Monoclinic NbSi3C3Sn from first principles

This crystal was modelled from GeSi3C3Sn (Pm; itself made from SiC by substitution) by replacing Ge by Nb.

Our DFT code relaxed the cell in r2SCAN, with our DFT code's soft PAW datasets, plane waves to 500 eV, Gaussian smearing of 0.1 eV. A copy was also relaxed with the hybrid HSE06 (our DFT code), PBEsol (our DFT code) and the machine-learned potential PET-OMAD-S.

Computing times, on virtual CPUs of a shared Intel Xeon server
Method | k-points | One run
r2SCAN (our DFT code) | 6×10×6 | 3 min on 1 CPU
PBEsol (our DFT code) | 6×10×6 | 2 min on 1 CPU
HLE17 (VASP) | 6×10×6 | not given
rSCAN (VASP) | 6×10×6 | not given
HSE06 (our DFT code) | 5×8×5 | 2.9 min on 2 CPUs
PET-OMAD-S | n/a | under 1 s on 1 CPU
One run is the wall time to compute the 8-atom cell from scratch, at fixed geometry with those k-points, plus any analysis of its bands, orbitals and charges, which differs between methods.

An atom moved by 0.9 Å as the cell relaxed, so its bonds may not be those that it was built with. The cell's proportions changed by 42% as it relaxed. The formation energy's elemental references include diamond-cubic C. HSE06 tends to make a metal's bands too wide and its moments too large, so a GGA is often nearer to measurement. The density of states is a broadened average over interpolated bands, and can be 20% or more from the value at the Fermi level itself.

Property | r2SCAN | HSE06 | PBEsol | PET-OMAD-S
Formation energy (eV/atom) | 0.416 | 0.464 | 0.417 | 0.399
Volume per atom (Å³) | 13.96 | 13.75 | 13.63 | 13.89
Bulk modulus (GPa) | n/a | n/a | 118 | 118
Density of states at E_F (states/eV per atom) | 0.32 | 0.24 | 0.36 | n/a
Shear modulus (GPa) | n/a | n/a | 77 | 77
Debye temperature from elasticity (K) | n/a | n/a | 539 | 542
Highest phonon at Γ (cm⁻¹) | 835 | n/a | 844 | 865

It has no band gap in r2SCAN. It has none in HSE06 either.

At 0 K, r2SCAN finds no imaginary vibration at the zone centre. In r2SCAN it is unstable against its elements.

The crystal is monoclinic (Pm). Its primitive cell in extended XYZ format, in Å:
8
Lattice="6.7654 0 -0.689 0 3.0943 0 -0.7009 0 5.4055" pbc="T T T"
C 5.184 1.547 0.522
C 5.51 0 3.178
C 2.663 1.547 3.37
Si 3.376 1.547 -0.038
Si 5.851 0 1.366
Si 3.722 0 3.328
Nb 1.871 0 1.625
Sn -0.538 1.547 5.17